Relaxed structures: ZrSiC2

Films of ZrSiC2 with (010) faces were cut to different thicknesses. Each has the bulk's composition, and bare surfaces. Indices refer to the conventional cell of the ordered crystal (Pmc21). The in-plane lattice was held at the bulk's, and all atoms relaxed.

The (010) surface of ZrSiC2 (Pmc21), 6.2 Å film, relaxed in PBE (Quantum ESPRESSO):
8
Lattice="4.965 0 0 0 3.3632 0 0 0 17.0107" pbc="T T F"
C 4.603 1.682 6.494
Zr 2.237 1.682 6.563
Si 4.923 0 7.388
C 1.89 0 7.787
C 4.373 0 9.223
Si 2.441 0 9.623
Zr 4.72 1.682 10.448
C 2.121 1.682 10.517

The (010) surface of ZrSiC2 (Pmc21), 12.5 Å film, relaxed in PBE (Quantum ESPRESSO):
16
Lattice="4.965 0 0 0 3.3632 0 0 0 23.2583" pbc="T T F"
Zr 2.204 1.682 6.544
C 4.571 1.682 6.513
Si 4.889 0 7.425
C 1.867 0 7.767
C 4.35 0 9.248
Si 2.494 0 9.542
C 2.133 1.682 10.483
Zr 4.798 1.682 10.497
Zr 2.316 1.682 12.762
C 4.616 1.682 12.776
Si 0.012 0 13.717
C 1.868 0 14.011
C 4.35 0 15.491
Si 2.406 0 15.833
C 2.088 1.682 16.745
Zr 4.686 1.682 16.715

The (010) surface of ZrSiC2 (Pmc21), 18.7 Å film, relaxed in PBE (Quantum ESPRESSO):
24
Lattice="4.965 0 0 0 3.3632 0 0 0 29.506" pbc="T T F"
Zr 2.195 1.682 6.54
C 4.559 1.682 6.512
Si 4.878 0 7.424
C 1.858 0 7.763
C 4.34 0 9.247
Si 2.486 0 9.537
C 2.123 1.682 10.476
Zr 4.79 1.682 10.498
Zr 2.304 1.682 12.749
C 4.606 1.682 12.777
Si 4.959 0 13.746
C 1.863 0 13.995
C 4.345 0 15.511
Si 2.476 0 15.76
C 2.124 1.682 16.729
Zr 4.787 1.682 16.757
Zr 2.308 1.682 19.008
C 4.606 1.682 19.03
Si 0.004 0 19.969
C 1.858 0 20.259
C 4.34 0 21.743
Si 2.396 0 22.082
C 2.076 1.682 22.994
Zr 4.677 1.682 22.966
